Monoclinic Ca4CdAu3Zn8 from first principles

This crystal was built from CaAuZn2 (Cmcm) by replacing 25% of the Au by Cd in an ordered pattern.

Structure relaxed by PBEsol in the program VASP. Relaxed separately: the machine-learned potential MACE-MPA-0.

Computing times, on virtual CPUs of a shared Intel Xeon server
Method | k-points | One run
PBEsol (VASP) | 7×5×5 | 2.9 min on 8 CPUs
MACE-MPA-0 | n/a | under 1 s on 1 CPU
One run is the wall time to compute the 16-atom cell from scratch, at fixed geometry with those k-points, plus any analysis of its bands, orbitals and charges, which differs between methods.

The density of states is a broadened average over interpolated bands, and can be 20% or more from the value at the Fermi level itself.

data_Ca4CdAu3Zn8
_symmetry_space_group_name_H-M 'Cm'
_symmetry_Int_Tables_number 8
_cell_length_a 9.079
_cell_length_b 13.486
_cell_length_c 5.515
_cell_angle_alpha 90
_cell_angle_beta 114.16
_cell_angle_gamma 90
loop_
_atom_site_label
_atom_site_fract_x
_atom_site_fract_y
_atom_site_fract_z
Ca1 0.836 0 0.832
Ca2 0.3244 0 0.8158
Ca3 0.4188 0.248 0.1741
Zn1 0.1936 0.4045 0.2508
Zn2 0.18 0.0951 0.242
Zn3 0.0596 0.1546 0.7449
Zn4 0.0673 0.3421 0.7639
Cd1 0.48 0 0.4158
Au1 0.9777 0 0.4136
Au2 0.2716 0.2481 0.5856

Formation energy (eV/atom): PBEsol gives −0.392, MACE-MPA-0 gives −0.417
Volume per atom (Å³): PBEsol gives 19.25, MACE-MPA-0 gives 20.36
Bulk modulus (GPa): MACE-MPA-0 gives 52
Density of states within 0.4 eV of E_F (states/eV per atom): PBEsol gives 0.51

It has no band gap in PBEsol.

At 0 K, MACE-MPA-0 finds no imaginary vibration in a supercell of 32 atoms. Its PBEsol energy of mixing from CaAuZn2 and CaCdZn2 in the Cmcm structure is +7 meV/atom.